Relaxed structures: MgYAu2

In MgYAu2, a fraction x of the Au atoms was replaced by Ag. Every composition used one cell of 8 atoms with 4 of these sites, and the atoms and the lattice relaxed.

MgYAu2 (P4/mmm), relaxed in PBEsol (our DFT code):
{"group": "P4/mmm", "cell": {"a": 3.42, "c": 6.822}, "sites": [["Au", "2h", 0.5, 0.5, 0.2679], ["Mg", "1b", 0, 0, 0.5], ["Y", "1a", 0, 0, 0]]}

MgYAu2 (P4/mmm), relaxed in optB88-vdW (VASP):
{"group": "P4/mmm", "cell": {"a": 3.463, "c": 6.876}, "sites": [["Au", "2h", 0.5, 0.5, 0.2669], ["Mg", "1b", 0, 0, 0.5], ["Y", "1a", 0, 0, 0]]}

MgYAu2 (P4/mmm), relaxed in SCAN (VASP):
{"group": "P4/mmm", "cell": {"a": 3.402, "c": 6.824}, "sites": [["Au", "2h", 0.5, 0.5, 0.2731], ["Mg", "1b", 0, 0, 0.5], ["Y", "1a", 0, 0, 0]]}

MgYAu2 (P4/mmm), relaxed in HSEsol (our DFT code):
{"group": "P4/mmm", "cell": {"a": 3.429, "c": 6.804}, "sites": [["Au", "2h", 0.5, 0.5, 0.2695], ["Mg", "1b", 0, 0, 0.5], ["Y", "1a", 0, 0, 0]]}

MgYAu2 (P4/mmm), relaxed in HSE06 (our DFT code):
{"group": "P4/mmm", "cell": {"a": 3.467, "c": 6.861}, "sites": [["Au", "2h", 0.5, 0.5, 0.2688], ["Mg", "1b", 0, 0, 0.5], ["Y", "1a", 0, 0, 0]]}

MgYAu2 (P4/mmm), relaxed in LDA (SIESTA):
{"group": "P4/mmm", "cell": {"a": 3.375, "c": 6.744}, "sites": [["Au", "2h", 0.5, 0.5, 0.2659], ["Mg", "1b", 0, 0, 0.5], ["Y", "1a", 0, 0, 0]]}

Mg2Y2AgAu3 (I4mm), relaxed in HSE06 (our DFT code):
{"group": "I4mm", "cell": {"a": 4.921, "c": 13.768}, "sites": [["Ag", "2a", 0, 0, 0.1404], ["Au", "2a", 0, 0, 0.3642], ["Au", "2a", 0, 0, 0.6308], ["Au", "2a", 0, 0, 0.869], ["Mg", "4b", 0, 0.5, 0.2507], ["Y", "4b", 0, 0.5, 0.4971]]}

MgYAgAu (I4/mmm), relaxed in optB88-vdW (VASP):
{"group": "I4/mmm", "cell": {"a": 4.894, "c": 13.887}, "sites": [["Ag", "4e", 0, 0, 0.3626], ["Au", "4e", 0, 0, 0.1332], ["Mg", "4d", 0, 0.5, 0.25], ["Y", "4c", 0, 0.5, 0]]}

MgYAgAu (I4/mmm), relaxed in SCAN (VASP):
{"group": "I4/mmm", "cell": {"a": 4.82, "c": 13.8}, "sites": [["Ag", "4e", 0, 0, 0.3608], ["Au", "4e", 0, 0, 0.136], ["Mg", "4d", 0, 0.5, 0.25], ["Y", "4c", 0, 0.5, 0]]}

MgYAgAu (I4/mmm), relaxed in HSEsol (our DFT code):
{"group": "I4/mmm", "cell": {"a": 4.862, "c": 13.737}, "sites": [["Ag", "4e", 0, 0, 0.3602], ["Au", "4e", 0, 0, 0.1327], ["Mg", "4d", 0, 0.5, 0.25], ["Y", "4c", 0, 0.5, 0]]}

MgYAgAu (I4/mmm), relaxed in HSE06 (our DFT code):
{"group": "I4/mmm", "cell": {"a": 4.918, "c": 13.874}, "sites": [["Ag", "4e", 0, 0, 0.3605], ["Au", "4e", 0, 0, 0.1323], ["Mg", "4d", 0, 0.5, 0.25], ["Y", "4c", 0, 0.5, 0]]}

MgYAgAu (I4/mmm), relaxed in LDA (SIESTA):
{"group": "I4/mmm", "cell": {"a": 4.756, "c": 13.668}, "sites": [["Ag", "4e", 0, 0, 0.3623], ["Au", "4e", 0, 0, 0.1325], ["Mg", "4d", 0, 0.5, 0.25], ["Y", "4c", 0, 0.5, 0]]}

Mg2Y2Ag3Au (I4mm), relaxed in PBEsol (our DFT code):
{"group": "I4mm", "cell": {"a": 4.841, "c": 13.888}, "sites": [["Ag", "2a", 0, 0, 0.1383], ["Ag", "2a", 0, 0, 0.3605], ["Ag", "2a", 0, 0, 0.6358], ["Au", "2a", 0, 0, 0.8699], ["Mg", "4b", 0, 0.5, 0.2504], ["Y", "4b", 0, 0.5, 0.4973]]}

Mg2Y2Ag3Au (I4mm), relaxed in HSE06 (our DFT code):
{"group": "I4mm", "cell": {"a": 4.949, "c": 13.915}, "sites": [["Ag", "2a", 0, 0, 0.1377], ["Ag", "2a", 0, 0, 0.3601], ["Ag", "2a", 0, 0, 0.6363], ["Au", "2a", 0, 0, 0.8712], ["Mg", "4b", 0, 0.5, 0.2507], ["Y", "4b", 0, 0.5, 0.4966]]}

MgYAg2 (P4/mmm), relaxed in r2SCAN (our DFT code):
{"group": "P4/mmm", "cell": {"a": 3.466, "c": 7.021}, "sites": [["Ag", "2h", 0.5, 0.5, 0.2746], ["Mg", "1b", 0, 0, 0.5], ["Y", "1a", 0, 0, 0]]}

MgYAg2 (P4/mmm), relaxed in PBEsol (our DFT code):
{"group": "P4/mmm", "cell": {"a": 3.43, "c": 6.965}, "sites": [["Ag", "2h", 0.5, 0.5, 0.2736], ["Mg", "1b", 0, 0, 0.5], ["Y", "1a", 0, 0, 0]]}

MgYAg2 (P4/mmm), relaxed in SCAN (VASP):
{"group": "P4/mmm", "cell": {"a": 3.443, "c": 6.959}, "sites": [["Ag", "2h", 0.5, 0.5, 0.2743], ["Mg", "1b", 0, 0, 0.5], ["Y", "1a", 0, 0, 0]]}

MgYAg2 (P4/mmm), relaxed in OFR2 (VASP):
{"group": "P4/mmm", "cell": {"a": 3.434, "c": 6.95}, "sites": [["Ag", "2h", 0.5, 0.5, 0.2745], ["Mg", "1b", 0, 0, 0.5], ["Y", "1a", 0, 0, 0]]}

MgYAg2 (P4/mmm), relaxed in HSEsol (our DFT code):
{"group": "P4/mmm", "cell": {"a": 3.472, "c": 6.898}, "sites": [["Ag", "2h", 0.5, 0.5, 0.2735], ["Mg", "1b", 0, 0, 0.5], ["Y", "1a", 0, 0, 0]]}

MgYAg2 (P4/mmm), relaxed in HSE06 (our DFT code):
{"group": "P4/mmm", "cell": {"a": 3.517, "c": 6.971}, "sites": [["Ag", "2h", 0.5, 0.5, 0.2728], ["Mg", "1b", 0, 0, 0.5], ["Y", "1a", 0, 0, 0]]}
